Monoclinic NiGa2P3 from first principles

This crystal was built from NiSi2P3 (Imm2) by rearranging the Si and Ni atoms into a pattern of space group Cm, then replacing Si by Ga.

We optimised the atoms and lattice with plane-wave r2SCAN in VASP, keeping the symmetry. For comparison we relaxed it with PBEsol (VASP) and the machine-learned potential PET-OMat-S.

Computing times, on virtual CPUs of a shared Intel Xeon server
Method | k-points | One run
r2SCAN (VASP) | 6×5×6 | not given
PBEsol (VASP) | 6×5×6 | not given
SCAN (VASP) | 6×5×6 | not given
PET-OMat-S | n/a | under 1 s on 1 CPU
PBEsol+DMFT (w2dynamics) | 6×6×6 | 10 min on 8 CPUs
One run is the wall time to compute the 12-atom cell from scratch, at fixed geometry with those k-points, plus any analysis of its bands, orbitals and charges, which differs between methods. DMFT's k-points and times are for primitive cells, which can have fewer atoms, and one run covers its bands and all the iterations of its loop.

The properties listed below are for a state with no moment on Ni. The formation energy's elemental references include orthorhombic P. Optical values are for the mean permittivity over polarisations, from direct transitions, broadened by 0.1 eV or more, and lack excitons, local fields and phonons. They have a k-mesh of their own (8×8×8), which can leave them a few per cent off. Free electrons have Gaussian fillings of 0.2 eV here, and an assumed damping of 0.1 eV. In tests on known metals, the reflectance of orange or red light was typically 5 points off, but up to 30 in coloured ones such as copper and gold. In tests on known crystals, the index and extinction at 193 nm were typically 0.1 off, and at times 0.6.

data_NiGa2P3
_symmetry_space_group_name_H-M 'Cm'
_symmetry_Int_Tables_number 8
_cell_length_a 6.511
_cell_length_b 11.223
_cell_length_c 6.497
_cell_angle_alpha 90
_cell_angle_beta 109.69
_cell_angle_gamma 90
loop_
_atom_site_label
_atom_site_fract_x
_atom_site_fract_y
_atom_site_fract_z
Ga1 0.659 0 0.0066
Ga2 0.158 0 0.5065
Ga3 0.16 0.3292 0.5025
Ni1 0.1639 0.1635 0.009
P1 0.0205 0.3186 0.1145
P2 0.04 0.1662 0.6504
P3 0.0497 0 0.1195
P4 0.5352 0 0.6244

Property | r2SCAN | PBEsol | PET-OMat-S
Formation energy (eV/atom) | −0.290 | −0.223 | −0.228
Volume per atom (Å³) | 18.63 | 18.41 | 19.12
Reflectance at 589 nm (%) | 49.4 | 47.5 | n/a
Refractive index at 589 nm | 1.38 | 1.33 | n/a
Extinction coefficient at 193 nm | 2.41 | 2.43 | n/a
Bulk modulus (GPa) | n/a | n/a | 80

It has no band gap in r2SCAN, and the states at the Fermi level are mainly Ni d and P p. Dynamical mean-field theory (PBEsol+DMFT in w2dynamics; U = 8.5 eV and J = 0.93 eV on Ni d; a static U of 2 eV on P p) describes the paramagnet at 600 K. Such results depend on U and J, and some true Mott insulators stay metals. The paramagnet is a Fermi liquid. It has a mass enhancement of 1.2 and no large unscreened d moment.

At 0 K, PET-OMat-S finds no imaginary vibration at the zone centre.